Relaxed structures: BaSrAl2

Films of BaSrAl2 with (110) faces were cut to different thicknesses. Each has the bulk's composition, and bare surfaces. Indices refer to the conventional cell of the ordered crystal (Cmcm). The in-plane lattice was held at the bulk's, and all atoms relaxed.

BaSrAl2 (Cmcm), relaxed in r2SCAN (VASP):
{"group": "Cmcm", "cell": {"a": 4.56, "b": 17.883, "c": 7.845}, "sites": [["Al", "8f", 0, 0.2505, 0.0831], ["Ba", "4c", 0, 0.1109, 0.75], ["Sr", "4c", 0, 0.3748, 0.75]]}

BaSrAl2 (Cmcm), relaxed in PBEsol (VASP):
{"group": "Cmcm", "cell": {"a": 4.521, "b": 17.435, "c": 7.752}, "sites": [["Al", "8f", 0, 0.2508, 0.0829], ["Ba", "4c", 0, 0.1102, 0.75], ["Sr", "4c", 0, 0.3775, 0.75]]}

BaSrAl2 (Cmcm), relaxed in LDA (SIESTA):
{"group": "Cmcm", "cell": {"a": 4.478, "b": 16.641, "c": 7.594}, "sites": [["Al", "8f", 0, 0.2501, 0.0822], ["Ba", "4c", 0, 0.1062, 0.75], ["Sr", "4c", 0, 0.3835, 0.75]]}

The (110) surface of BaSrAl2 (Cmcm), 4.4 Å film, relaxed in r2SCAN (VASP):
8
Lattice="7.8446 0 0 0 9.2279 0 0 0 16.4194" pbc="T T F"
Ba 1.961 2.647 6.107
Al 4.614 4.49 7.238
Al 7.152 4.49 7.238
Sr 1.961 6.404 7.967
Sr 5.883 1.659 8.452
Al 0.692 3.573 9.181
Al 3.23 3.573 9.181
Ba 5.883 5.416 10.312

The (110) surface of BaSrAl2 (Cmcm), 4.4 Å film, relaxed in PBEsol (VASP):
8
Lattice="7.7525 0 0 0 9.0059 0 0 0 16.4194" pbc="T T F"
Ba 1.938 2.691 6.079
Al 4.547 4.462 7.252
Al 7.082 4.462 7.252
Sr 1.938 6.278 8.114
Sr 5.814 1.59 8.305
Al 0.671 3.407 9.167
Al 3.205 3.407 9.167
Ba 5.814 5.178 10.34

The (110) surface of BaSrAl2 (Cmcm), 4.4 Å film, relaxed in LDA (SIESTA):
8
Lattice="7.595 0 0 0 8.6179 0 0 0 16.4194" pbc="T T F"
Ba 1.899 2.452 6.192
Al 4.435 4.312 7.225
Al 6.958 4.312 7.225
Sr 1.899 6.132 8.152
Sr 5.696 1.398 8.268
Al 0.637 3.218 9.195
Al 3.16 3.218 9.195
Ba 5.696 5.077 10.227

The (110) surface of BaSrAl2 (Cmcm), 8.8 Å film, relaxed in r2SCAN (VASP):
16
Lattice="7.8446 0 0 0 9.2279 0 0 0 20.7982" pbc="T T F"
Ba 1.961 2.359 6.338
Al 4.615 4.364 7.124
Al 7.152 4.364 7.124
Sr 1.961 6.379 7.533
Sr 5.883 1.637 8.736
Al 0.646 3.723 9.291
Al 3.277 3.723 9.291
Ba 5.883 6.172 9.943
Ba 1.961 0.726 10.855
Al 4.568 3.175 11.507
Al 7.199 3.175 11.507
Sr 1.961 5.261 12.063
Sr 5.883 0.519 13.265
Al 0.692 2.534 13.674
Al 3.23 2.534 13.674
Ba 5.883 4.539 14.46

The (110) surface of BaSrAl2 (Cmcm), 8.8 Å film, relaxed in PBEsol (VASP):
16
Lattice="7.7525 0 0 0 9.0059 0 0 0 20.7982" pbc="T T F"
Ba 1.938 2.375 6.402
Al 4.55 4.358 7.135
Al 7.079 4.358 7.135
Sr 1.938 6.316 7.633
Sr 5.814 1.594 8.693
Al 0.631 3.669 9.311
Al 3.245 3.669 9.311
Ba 5.814 6.037 9.983
Ba 1.938 0.695 10.815
Al 4.508 3.063 11.487
Al 7.121 3.063 11.487
Sr 1.938 5.138 12.105
Sr 5.814 0.416 13.165
Al 0.674 2.374 13.663
Al 3.202 2.374 13.663
Ba 5.814 4.356 14.397

The (110) surface of BaSrAl2 (Cmcm), 8.8 Å film, relaxed in LDA (SIESTA):
16
Lattice="7.595 0 0 0 8.6179 0 0 0 20.7982" pbc="T T F"
Ba 1.899 2.304 6.512
Al 4.442 4.313 7.147
Al 6.951 4.313 7.147
Sr 1.899 6.252 7.715
Sr 5.696 1.477 8.627
Al 0.609 3.608 9.346
Al 3.189 3.608 9.346
Ba 5.696 5.874 10.038
Ba 1.899 0.568 10.76
Al 4.406 2.834 11.452
Al 6.986 2.834 11.452
Sr 1.899 4.965 12.171
Sr 5.696 0.19 13.083
Al 0.644 2.129 13.651
Al 3.153 2.129 13.651
Ba 5.696 4.138 14.287

The (110) surface of BaSrAl2 (Cmcm), 13.1 Å film, relaxed in r2SCAN (VASP):
24
Lattice="7.8446 0 0 0 9.2279 0 0 0 25.177" pbc="T T F"
Ba 1.961 2.334 6.336
Al 4.613 4.324 7.108
Al 7.154 4.324 7.108
Sr 1.961 6.367 7.518
Sr 5.883 1.604 8.714
Al 0.648 3.734 9.297
Al 3.274 3.734 9.297
Ba 5.883 6.172 9.893
Ba 1.961 0.75 10.798
Al 4.576 3.164 11.499
Al 7.191 3.164 11.499
Sr 1.961 5.331 12.048
Sr 5.883 0.402 13.129
Al 0.653 2.569 13.678
Al 3.269 2.569 13.678
Ba 5.883 4.983 14.379
Ba 1.961 8.788 15.284
Al 4.57 1.999 15.88
Al 7.196 1.999 15.88
Sr 1.961 4.129 16.463
Sr 5.883 8.594 17.659
Al 0.691 1.408 18.069
Al 3.232 1.408 18.069
Ba 5.883 3.399 18.841

The (110) surface of BaSrAl2 (Cmcm), 13.1 Å film, relaxed in PBEsol (VASP):
24
Lattice="7.7525 0 0 0 9.0059 0 0 0 25.177" pbc="T T F"
Ba 1.938 2.277 6.432
Al 4.548 4.264 7.128
Al 7.08 4.264 7.128
Sr 1.938 6.264 7.606
Sr 5.814 1.546 8.726
Al 0.636 3.646 9.322
Al 3.24 3.646 9.322
Ba 5.814 6.037 9.934
Ba 1.938 0.721 10.828
Al 4.519 3.084 11.504
Al 7.109 3.084 11.504
Sr 1.938 5.236 12.051
Sr 5.814 0.358 13.126
Al 0.643 2.511 13.673
Al 3.233 2.511 13.673
Ba 5.814 4.873 14.349
Ba 1.938 8.564 15.243
Al 4.512 1.949 15.855
Al 7.116 1.949 15.855
Sr 1.938 4.049 16.451
Sr 5.814 8.337 17.571
Al 0.672 1.331 18.049
Al 3.204 1.331 18.049
Ba 5.814 3.318 18.745

The (110) surface of BaSrAl2 (Cmcm), 13.1 Å film, relaxed in LDA (SIESTA):
24
Lattice="7.595 0 0 0 8.6179 0 0 0 25.177" pbc="T T F"
Ba 1.899 2.249 6.546
Al 4.439 4.26 7.162
Al 6.953 4.26 7.162
Sr 1.899 6.249 7.741
Sr 5.696 1.475 8.708
Al 0.611 3.593 9.359
Al 3.187 3.593 9.359
Ba 5.696 5.912 10.02
Ba 1.899 0.666 10.832
Al 4.422 2.954 11.506
Al 6.971 2.954 11.506
Sr 1.899 5.11 12.086
Sr 5.696 0.244 13.091
Al 0.624 2.399 13.671
Al 3.173 2.399 13.671
Ba 5.696 4.687 14.345
Ba 1.899 8.06 15.157
Al 4.408 1.761 15.817
Al 6.984 1.761 15.817
Sr 1.899 3.878 16.469
Sr 5.696 7.722 17.436
Al 0.642 1.094 18.015
Al 3.156 1.094 18.015
Ba 5.696 3.104 18.631
